Relaxed structures: CaZnSn

In CaZnSn, one Sn atom in 8 was replaced by Ga or Cd. All runs used one cell of 24 atoms, in which the atoms and the lattice relaxed.

CaZnSn (F-43m), relaxed in r2SCAN (our DFT code):
{"group": "F-43m", "cell": {"a": 6.661}, "sites": [["Ca", "4a", 0, 0, 0], ["Sn", "4b", 0, 0, 0.5], ["Zn", "4d", 0.25, 0.25, 0.75]]}

CaZnSn (F-43m), relaxed in r2SCAN+SOC (our DFT code):
{"group": "F-43m", "cell": {"a": 6.659}, "sites": [["Ca", "4a", 0, 0, 0], ["Sn", "4b", 0, 0, 0.5], ["Zn", "4d", 0.25, 0.25, 0.75]]}

CaZnSn (F-43m), relaxed in LDA (CP2K):
{"group": "F-43m", "cell": {"a": 6.511}, "sites": [["Ca", "4a", 0, 0, 0], ["Sn", "4b", 0, 0, 0.5], ["Zn", "4d", 0.25, 0.25, 0.75]]}

Ga substituting for Sn in CaZnSn (F-43m), 1 in 8, relaxed in r2SCAN (our DFT code):
{"group": "F-43m", "cell": {"a": 13.287}, "sites": [["Ca", "4a", 0, 0, 0], ["Ca", "4b", 0, 0, 0.5], ["Ca", "24g", 0.003, 0.25, 0.75], ["Ga", "4d", 0.25, 0.25, 0.75], ["Sn", "4c", 0.25, 0.25, 0.25], ["Sn", "24f", 0, 0, 0.2504], ["Zn", "16e", 0.1253, 0.1253, 0.1253], ["Zn", "16e", 0.1282, 0.1282, 0.6282]]}

Ga substituting for Sn in CaZnSn (F-43m), 1 in 8, relaxed in PBEsol (our DFT code):
{"group": "F-43m", "cell": {"a": 13.16}, "sites": [["Ca", "4a", 0, 0, 0], ["Ca", "4b", 0, 0, 0.5], ["Ca", "24g", 0.0027, 0.25, 0.75], ["Ga", "4d", 0.25, 0.25, 0.75], ["Sn", "4c", 0.25, 0.25, 0.25], ["Sn", "24f", 0, 0, 0.2505], ["Zn", "16e", 0.1253, 0.1253, 0.1253], ["Zn", "16e", 0.128, 0.128, 0.628]]}

Ga substituting for Sn in CaZnSn (F-43m), 1 in 8, relaxed in r2SCAN+SOC (our DFT code):
{"group": "F-43m", "cell": {"a": 13.283}, "sites": [["Ca", "4a", 0, 0, 0], ["Ca", "4b", 0, 0, 0.5], ["Ca", "24g", 0.0031, 0.25, 0.75], ["Ga", "4d", 0.25, 0.25, 0.75], ["Sn", "4c", 0.25, 0.25, 0.25], ["Sn", "24f", 0, 0, 0.2504], ["Zn", "16e", 0.1253, 0.1253, 0.1253], ["Zn", "16e", 0.1281, 0.1281, 0.6281]]}

Ga substituting for Sn in CaZnSn (F-43m), 1 in 8, relaxed in LDA (CP2K):
{"group": "F-43m", "cell": {"a": 12.988}, "sites": [["Ca", "4a", 0, 0, 0], ["Ca", "4b", 0, 0, 0.5], ["Ca", "24g", 0.0025, 0.25, 0.75], ["Ga", "4d", 0.25, 0.25, 0.75], ["Sn", "4c", 0.25, 0.25, 0.25], ["Sn", "24f", 0, 0, 0.2504], ["Zn", "16e", 0.1252, 0.1252, 0.1252], ["Zn", "16e", 0.1282, 0.1282, 0.6282]]}

Cd substituting for Sn in CaZnSn (F-43m), 1 in 8, relaxed in r2SCAN (our DFT code):
{"group": "F-43m", "cell": {"a": 13.355}, "sites": [["Ca", "4a", 0, 0, 0], ["Ca", "4b", 0, 0, 0.5], ["Ca", "24g", 0.0003, 0.25, 0.75], ["Cd", "4d", 0.25, 0.25, 0.75], ["Sn", "4c", 0.25, 0.25, 0.25], ["Sn", "24f", 0, 0, 0.2504], ["Zn", "16e", 0.1247, 0.1247, 0.1247], ["Zn", "16e", 0.1261, 0.1261, 0.6261]]}

Cd substituting for Sn in CaZnSn (F-43m), 1 in 8, relaxed in PBEsol (our DFT code):
{"group": "F-43m", "cell": {"a": 13.224}, "sites": [["Ca", "4a", 0, 0, 0], ["Ca", "4b", 0, 0, 0.5], ["Ca", "24g", 0.0001, 0.25, 0.25], ["Cd", "4d", 0.25, 0.25, 0.75], ["Sn", "4c", 0.25, 0.25, 0.25], ["Sn", "24f", 0, 0, 0.2502], ["Zn", "16e", 0.1247, 0.1247, 0.1247], ["Zn", "16e", 0.1259, 0.1259, 0.6259]]}

Cd substituting for Sn in CaZnSn (F-43m), 1 in 8, relaxed in r2SCAN+SOC (our DFT code):
{"group": "F-43m", "cell": {"a": 13.352}, "sites": [["Ca", "4a", 0, 0, 0], ["Ca", "4b", 0, 0, 0.5], ["Ca", "24g", 0.0003, 0.25, 0.75], ["Cd", "4d", 0.25, 0.25, 0.75], ["Sn", "4c", 0.25, 0.25, 0.25], ["Sn", "24f", 0, 0, 0.2504], ["Zn", "16e", 0.1247, 0.1247, 0.1247], ["Zn", "16e", 0.1261, 0.1261, 0.6261]]}

Cd substituting for Sn in CaZnSn (F-43m), 1 in 8, relaxed in LDA (CP2K):
{"group": "F-43m", "cell": {"a": 13.045}, "sites": [["Ca", "4a", 0, 0, 0], ["Ca", "4b", 0, 0, 0.5], ["Ca", "24g", 0.0003, 0.25, 0.25], ["Cd", "4d", 0.25, 0.25, 0.75], ["Sn", "4c", 0.25, 0.25, 0.25], ["Sn", "24f", 0, 0, 0.2501], ["Zn", "16e", 0.1246, 0.1246, 0.1246], ["Zn", "16e", 0.1261, 0.1261, 0.6261]]}
